Triclinic SnGeSi22 from first principles

This crystal was modelled from GeSi11 (Cm; itself made from Si by substitution) by replacing 50% of the Ge by Sn in an ordered pattern.

How was it computed?
The geometry is from PBEsol (GPAW, 550 eV cutoff). Single-point runs followed with the hybrid HSE06@PBE (GPAW).

Computing times, on virtual CPUs of a shared server
Method | k-points | One run
PBEsol (GPAW) | 4×3×2 | 3.3 min on 6 CPUs
r2SCAN (VASP) | 4×3×2 | not given
HSE06@PBE (GPAW) | 2×2×1 | 64 s on 4 CPUs
One run is the wall time to compute the 24-atom cell from scratch, at fixed geometry with those k-points, plus any analysis of its bands, orbitals and charges, which differs between methods.

The HSE06@PBE k-mesh misses a band edge, which was reached by a step of 0.14 eV along the PBEsol bands.

Where are the atoms?
The crystal is triclinic (P1). Its primitive cell in extended XYZ format, in Å:
24
Lattice="-6.4373 1.9436 -0.0001 0.0008 7.7768 0.0009 -1.7564 -1.9455 -9.9293" pbc="T T T"
Si -4.674 7.758 -3.765
Si -4.648 3.906 -3.748
Si -5.223 5.831 -2.485
Si -5.087 1.943 -2.515
Si -5.268 1.95 -7.031
Si -5.28 5.824 -7.035
Si -5.86 7.777 -5.815
Si -5.86 3.886 -5.792
Si -2.351 0.016 -8.617
Si -2.344 3.871 -8.671
Si -2.951 5.811 -7.468
Si -2.93 1.964 -7.419
Si -4.129 5.815 -0.384
Si -4.095 1.961 -0.373
Si -6.478 1.943 -9.074
Si -6.45 5.83 -9.1
Si -1.808 5.747 -0.73
Si -1.78 2.033 -0.702
Si -1.751 5.81 -5.446
Si -1.758 1.961 -5.393
Si -2.394 -0.02 -4.299
Si -2.334 3.904 -4.175
Sn -1.161 0.002 -2.076
Ge -1.166 3.889 -2.065

What does the calculation predict?
Method | Band gap (eV) | Formation energy (eV/atom) | Volume per atom (Å³)
PBEsol | 0.37 | 0.027 | 20.71
HSE06@PBE | 1.07 | n/a | n/a

In PBEsol the gap is indirect; the valence edge is mainly Si p; the conduction edge is mainly Si s and Si p. The tight-binding model GFN1-xTB disagrees on the volume per atom, giving 22.39 Å³.

What is known of its stability?
At 0 K, the machine-learned potential PET-OMAD-S finds no imaginary vibration in a supercell of 48 atoms. In PBEsol it is unstable against its elements.